Relaxed structures: AgBC4P2N2

In AgBC4P2N2, every B atom was replaced by Al, Ga or In. Each began in the structure of AgBC4P2N2, and the atoms and the lattice relaxed within its symmetry.

AgBC4P2N2 (Cmm2), relaxed in PBEsol:
{"group": "Cmm2", "cell": {"a": 8.055, "b": 9.027, "c": 6.032}, "sites": [["Ag", "2a", 0, 0, 0.9742], ["B", "2b", 0, 0.5, 0.5093], ["C", "4d", 0.1598, 0.5, 0.6634], ["C", "4e", 0, 0.3563, 0.3611], ["N", "4d", 0.2213, 0, 0.7713], ["P", "4e", 0, 0.2164, 0.2125]]}

AgAlC4P2N2 (Cmm2), relaxed in r2SCAN:
{"group": "Cmm2", "cell": {"a": 8.671, "b": 10.119, "c": 6.248}, "sites": [["Ag", "2a", 0, 0, 0.9916], ["Al", "2b", 0, 0.5, 0.4881], ["C", "4d", 0.183, 0.5, 0.6813], ["C", "4e", 0, 0.3363, 0.3273], ["N", "4d", 0.2081, 0, 0.7875], ["P", "4e", 0, 0.2003, 0.214]]}

AgGaC4P2N2 (Cmm2), relaxed in r2SCAN:
{"group": "Cmm2", "cell": {"a": 8.668, "b": 10.061, "c": 6.281}, "sites": [["Ag", "2a", 0, 0, 0.9883], ["C", "4d", 0.1821, 0.5, 0.6818], ["C", "4e", 0, 0.3359, 0.3294], ["Ga", "2b", 0, 0.5, 0.489], ["N", "4d", 0.209, 0, 0.7872], ["P", "4e", 0, 0.2007, 0.2129]]}

AgInC4P2N2 (Cmm2), unstable to distortion according to a learned potential, relaxed in r2SCAN:
{"group": "Cmm2", "cell": {"a": 8.925, "b": 10.41, "c": 6.543}, "sites": [["Ag", "2a", 0, 0, 0.9903], ["C", "4d", 0.1934, 0.5, 0.6921], ["C", "4e", 0, 0.3242, 0.319], ["In", "2b", 0, 0.5, 0.484], ["N", "4d", 0.2023, 0, 0.7961], ["P", "4e", 0, 0.194, 0.2056]]}
